Magnetic moments of Co2Pd11Al5 (C2/m)

The starting structure is that of Pd13Ga5 (C2/m), with the Pd on one of its sites replaced by Co, and Ga replaced by Al.

VASP relaxed the atoms and the lattice in PBE, with PBE PAW potentials (Al, Co, Pd), a 520 eV cutoff, Gaussian smearing of 0.1 eV and 7×5×7 k-points along the computed cell's own vectors. The spins are collinear and spin–orbit coupling is left out, so no moment has an orbital part. An atom's moment is the part within a sphere round it, so the atoms' moments needn't add up to the cell's. In a test, such moments on V to Ni lay typically 0.2 to 0.4 μB from measured ordered moments. In a test, a search of spin orders like the one below ended with antiparallel spins for three in four known antiferromagnets, and with parallel ones for seven in eight ferromagnets.

Computing times, on virtual CPUs of a shared server
Method | k-points | Work | Runs | Total CPU time
PBE (VASP) | 7×5×7 | 1 cell of 18 atoms, relaxed | 4 | 4.4 h
A total includes any relaxation, mostly from another method's geometry, and further runs for band edges, spin states, other properties or references, whose cells and meshes can differ.

The PBE formation energy is against the pure elements, each relaxed by the same method, and has no fitted corrections. In a test on known compounds, such values lay typically 0.05 eV per atom from measured enthalpies, and over 0.18 in one case of ten. It doesn't show whether the crystal is stable against other compounds.

The crystal is monoclinic, C2/m (No. 12), with a = 24.404 Å, b = 4.027 Å, c = 5.395 Å, β = 102.3°. These and the sites are of the conventional cell, and the computed one has 18 atoms.

Element | Site | Position | Spin moment in PBE (μB)
Al | 2a | 0, 0, 0 | −0.02
Al | 4i | 0.1055, 0, 0.6086 | −0.01
Al | 4i | 0.6746, 0, 0.3049 | 0.00
Co | 4i | 0.4533, 0, 0.1726 | 1.50
Pd | 2c | 0, 0, 1/2 | 0.03
Pd | 4i | 0.1091, 0, 0.0926 | 0.01
Pd | 4i | 0.2136, 0, 0.5899 | −0.02
Pd | 4i | 0.2230, 0, 0.1039 | −0.02
Pd | 4i | 0.3429, 0, 0.1921 | 0.01
Pd | 4i | 0.5636, 0, 0.3403 | 0.06

Property | Method and value
Net spin moment of the 18-atom cell | PBE gives 2.94 μB
Formation energy | PBE gives −0.580 eV/atom
Volume | PBE gives 14.39 Å³ per atom

In PBE the state given has parallel spins, and no gap or one of under 0.1 eV. Its spins started with sizes of 2.5 μB on Co. The crystal was first relaxed from a start with parallel spins, and one other pattern of signs was then tried at that geometry. The first state is the one given. The other had antiparallel spins that cancel, and lay 19 meV per atom of Co above it. An order that wasn't tried may lie lower. The relaxation kept the symmetry of the atoms and their starting spins. Any distortions of under 0.02 Å were then averaged out.